Relaxed structures: MgV2O6

In MgV2O6, every V atom was replaced by Nb or Ta. Each began in the structure of MgV2O6, and the atoms and the lattice relaxed within its symmetry.

MgV2O6 (C2/m), relaxed in HSE06:
{"group": "C2/m", "cell": {"a": 9.934, "b": 3.495, "c": 6.937, "beta": 98.56}, "sites": [["Mg", "2a", 0, 0, 0], ["O", "4i", 0.1123, 0.5, 0.1329], ["O", "4i", 0.1173, 0, 0.7845], ["O", "4i", 0.228, 0, 0.3937], ["V", "4i", 0.2444, 0.5, 0.3107]]}

MgNb2O6 (C2/m), unstable to distortion according to a learned potential, relaxed in HSE06:
{"group": "C2/m", "cell": {"a": 9.824, "b": 3.746, "c": 6.677, "beta": 115.15}, "sites": [["Mg", "2a", 0, 0, 0], ["Nb", "4i", 0.1823, 0, 0.6446], ["O", "4i", 0.0179, 0, 0.7086], ["O", "4i", 0.153, 0.5, 0.0995], ["O", "4i", 0.1972, 0.5, 0.5687]]}

MgTa2O6 (C2/m), unstable to distortion according to a learned potential, relaxed in HSE06:
{"group": "C2/m", "cell": {"a": 9.842, "b": 3.763, "c": 6.669, "beta": 115.48}, "sites": [["Mg", "2a", 0, 0, 0], ["O", "4i", 0.0147, 0, 0.705], ["O", "4i", 0.1533, 0.5, 0.0985], ["O", "4i", 0.1983, 0.5, 0.5684], ["Ta", "4i", 0.1808, 0, 0.6404]]}

MgNb2O6 (C2/m), held on the lattice of MgV2O6, relaxed in HSE06:
{"group": "C2/m", "cell": {"a": 9.959, "b": 3.494, "c": 6.935, "beta": 98.36}, "sites": [["Mg", "2a", 0, 0, 0], ["Nb", "4i", 0.2431, 0, 0.7054], ["O", "4i", 0.0752, 0, 0.7539], ["O", "4i", 0.1343, 0.5, 0.0772], ["O", "4i", 0.2131, 0, 0.3869]]}

MgNb2O6 (C2/m), held on the lattice of MgV2O6, relaxed in r2SCAN:
{"group": "C2/m", "cell": {"a": 9.76, "b": 3.441, "c": 7.02, "beta": 97.92}, "sites": [["Mg", "2a", 0, 0, 0], ["Nb", "4i", 0.2451, 0, 0.7072], ["O", "4i", 0.0716, 0, 0.7513], ["O", "4i", 0.1354, 0.5, 0.0713], ["O", "4i", 0.2053, 0, 0.3876]]}
